Relaxed structures: LaIn3

In LaIn3, one La atom in 8 was replaced by Ca, Y or Ba. All runs used one cell of 32 atoms, in which the atoms and the lattice relaxed.

Ca substituting for La in LaIn3 (Pm-3m), 1 in 8, relaxed in PBE (Quantum ESPRESSO):
{"group": "Pm-3m", "cell": {"a": 9.593}, "sites": [["Ca", "1a", 0, 0, 0], ["In", "12i", 0, 0.2478, 0.2478], ["In", "12j", 0.2499, 0.2499, 0.5], ["La", "1b", 0.5, 0.5, 0.5], ["La", "3c", 0, 0.5, 0.5], ["La", "3d", 0, 0, 0.5]]}

Y substituting for La in LaIn3 (Pm-3m), 1 in 8, relaxed in PBE (Quantum ESPRESSO):
{"group": "Pm-3m", "cell": {"a": 9.567}, "sites": [["In", "12i", 0, 0.2472, 0.2472], ["In", "12j", 0.2497, 0.2497, 0.5], ["La", "1b", 0.5, 0.5, 0.5], ["La", "3c", 0, 0.5, 0.5], ["La", "3d", 0, 0, 0.5], ["Y", "1a", 0, 0, 0]]}

Ba substituting for La in LaIn3 (Pm-3m), 1 in 8, relaxed in PBE (Quantum ESPRESSO):
{"group": "Pm-3m", "cell": {"a": 9.656}, "sites": [["Ba", "1a", 0, 0, 0], ["In", "12i", 0, 0.2533, 0.2533], ["In", "12j", 0.2504, 0.2504, 0.5], ["La", "1b", 0.5, 0.5, 0.5], ["La", "3c", 0, 0.5, 0.5], ["La", "3d", 0, 0, 0.5]]}
